Crystal record: FeCo8 (I4/mmm)

The starting structure is a calculated one from the Open Quantum Materials Database.

Method
PBEsol: plane-wave DFT (our DFT code), gave the structure
HSE06: hybrid DFT (our DFT code), at the PBEsol geometry
PET-OMat-S: machine-learned potential, relaxed for itself
r2SCAN: meta-GGA DFT (VASP), at the PBEsol geometry

Computing times, on virtual CPUs of a shared AMD EPYC server
Method | k-points | One run
PBEsol (our DFT code) | 10×10×10 | 1.8 min on 1 CPU
r2SCAN (VASP) | 10×10×10 | not given
HSE06 (our DFT code) | 10×10×10 | 1.8 min on 16 CPUs
PET-OMat-S | n/a | under 1 s on 1 CPU
PBEsol+DMFT (w2dynamics) | 10×10×10 | not given
One run is the wall time to compute the 9-atom cell from scratch, at fixed geometry with those k-points, plus any analysis of its bands, orbitals and charges, which differs between methods. DMFT's k-points and times are for primitive cells, which can have fewer atoms, and one run covers its bands and all the iterations of its loop.

HSE06 tends to make a metal's bands too wide and its moments too large, so a GGA is often nearer to measurement. The density of states is a broadened average over interpolated bands, and can be 20% or more from the value at the Fermi level itself. Bulk FeCo8 was computed with parallel spins. At its relaxed geometry under PBEsol, the lower of two antiparallel starts ends about 75 meV per magnetic atom higher, and no other order was tried.

Structure
{"space_group": "I4/mmm (No. 139)", "abc_angstrom": [7.385, 7.385, 3.474], "angles": [90, 90, 90], "sites": [["Fe", "2a", 0, 0, 0], ["Co", "8h", 0.331, 0.331, 0], ["Co", "8i", 0, 0.3359, 0]]}

Properties
Property | Method and value
Formation energy (eV/atom) | PBEsol gives 0.021, PET-OMat-S gives 0.014
Spin moment per atom (μB) | PBEsol gives 1.72, HSE06 gives 1.98, r2SCAN gives 1.90
Volume per atom (Å³) | PBEsol gives 10.52, PET-OMat-S gives 10.97
Bulk modulus (GPa) | PBEsol gives 239, PET-OMat-S gives 174
Density of states at E_F (states/eV per atom) | PBEsol gives 1.04, HSE06 gives 0.27, r2SCAN gives 0.68
Shear modulus (GPa) | PBEsol gives 109, PET-OMat-S gives 87
Debye temperature from elasticity (K) | PBEsol gives 522, PET-OMat-S gives 468
Highest phonon at Γ (cm⁻¹) | PBEsol gives 274, PET-OMat-S gives 249

It has no band gap in PBEsol, and the states at the Fermi level are mainly Co d. It has none in HSE06 either. Dynamical mean-field theory (PBEsol+DMFT in w2dynamics; U = 7.3 eV and J = 0.88 eV on Co d; U = 6.6 eV and J = 0.82 eV on Fe d) describes the paramagnet at 600 K. Such results depend on U and J. The paramagnet is a metal whose quasiparticles are damped, so its mass enhancement is rough. It has a mass enhancement of 2.3 and unscreened d moments of up to 1.7 μB.

Stability
At 0 K, PBEsol finds no imaginary vibration at the zone centre. In PBEsol it is unstable against its elements.